Relaxed structures: Nb2C

The outermost plane of Nb on both faces of a (10-10) film of Nb2C was replaced by Ti, Ta or W. The film has 12 atoms in its cell. They relaxed, at the in-plane lattice that an earlier step gave it.

A (10-10) film of Nb2C, about 11 Å thick, relaxed in PBE (Quantum ESPRESSO):
12
Lattice="3.1356 0 0 0 4.9856 0 0 0 22.9561" pbc="T T F"
Nb 0 1.406 6.747
C 1.568 0.128 7.318
Nb 0 3.891 8.218
Nb 1.568 1.324 9.277
C 0 0.03 10.121
Nb 1.568 3.75 10.976
Nb 0 1.235 11.98
C 1.568 4.956 12.835
Nb 0 3.661 13.679
Nb 1.568 1.095 14.738
C 0 4.858 15.638
Nb 1.568 3.579 16.209

A (10-10) film of Nb2C, about 11 Å thick, with Ti for the outermost Nb, spin-polarized, relaxed in PBE (Quantum ESPRESSO):
12
Lattice="3.1356 0 0 0 4.9856 0 0 0 22.4639" pbc="T T F"
Ti 0 1.328 6.547
C 1.568 0.09 7.089
Nb 0 3.871 8.009
Nb 1.568 1.315 9.006
C 0 0.027 9.877
Nb 1.568 3.758 10.748
Nb 0 1.228 11.716
C 1.568 4.959 12.587
Nb 0 3.671 13.458
Nb 1.568 1.115 14.455
C 0 4.895 15.375
Ti 1.568 3.658 15.916

A (10-10) film of Nb2C, about 11 Å thick, with Ta for the outermost Nb, relaxed in PBE (Quantum ESPRESSO):
12
Lattice="3.1356 0 0 0 4.9856 0 0 0 22.4639" pbc="T T F"
Ta 0 1.438 6.505
C 1.568 0.157 7.062
Nb 0 3.902 7.95
Nb 1.568 1.325 9.035
C 0 0.03 9.879
Nb 1.568 3.753 10.725
Nb 0 1.233 11.739
C 1.568 4.955 12.585
Nb 0 3.661 13.429
Nb 1.568 1.084 14.514
C 0 4.829 15.402
Ta 1.568 3.548 15.959

A (10-10) film of Nb2C, about 11 Å thick, with W for the outermost Nb, relaxed in PBE (Quantum ESPRESSO):
12
Lattice="3.1356 0 0 0 4.9856 0 0 0 22.4639" pbc="T T F"
W 0 1.485 6.655
C 1.568 0.226 7.045
Nb 0 3.915 7.939
Nb 1.568 1.338 9.055
C 0 0.031 9.877
Nb 1.568 3.748 10.72
Nb 0 1.238 11.744
C 1.568 4.954 12.587
Nb 0 3.647 13.409
Nb 1.568 1.071 14.525
C 0 4.759 15.419
W 1.568 3.5 15.809
